La4Pt4SbAs3 (Imm2)

La4Pt4SbAs3 was derived from LaPtAs (P63/mmc) by replacing 25% of the As by Sb in an ordered pattern.

Structure relaxed by r2SCAN in a DFT program. Relaxed separately: the hybrid HSE06, PBEsol and the machine-learned potential MACE-MPA-0.

Computing times, on virtual CPUs of a shared AMD EPYC server
Method | k-points | One run
r2SCAN | 7×7×7 | 3.7 min on 2 CPUs
PBEsol | 7×7×7 | 3.2 min on 1 CPU
HSE06 | 7×7×7 | 81 s on 16 CPUs
MACE-MPA-0 | n/a | under 1 s on 1 CPU
One run is the wall time to compute the 12-atom cell from scratch, at fixed geometry with those k-points, plus any analysis of its bands, orbitals and charges, which differs between methods.

HSE06 tends to make a metal's bands too wide and its moments too large, so a GGA is often nearer to measurement. The density of states is a broadened average over interpolated bands, and can be 20% or more from the value at the Fermi level itself.

data_La4Pt4SbAs3
_symmetry_space_group_name_H-M 'Imm2'
_symmetry_Int_Tables_number 44
_cell_length_a 4.419
_cell_length_b 16.485
_cell_length_c 7.686
_cell_angle_alpha 90
_cell_angle_beta 90
_cell_angle_gamma 90
loop_
_atom_site_label
_atom_site_fract_x
_atom_site_fract_y
_atom_site_fract_z
Sb1 0.5 0 0.1647
As1 0 0 0.6707
As2 0 0.248 0.3327
La1 0 0.3739 0.0071
La2 0 0.1297 0.9915
Pt1 0 0.2513 0.6655
Pt2 0 0 0.3493
Pt3 0 0.5 0.3217

At 0 K, r2SCAN finds a vibration that is very soft or unstable.

Property | r2SCAN | HSE06 | PBEsol | MACE-MPA-0
Formation energy (eV/atom) | −1.431 | −1.498 | −1.258 | −1.282
Volume per atom (Å³) | 23.33 | 23.09 | 22.56 | 23.73
Density of states within 0.4 eV of E_F (states/eV per atom) | 0.34 | 0.28 | 0.41 | n/a

It has no band gap in r2SCAN. It has none in HSE06 either.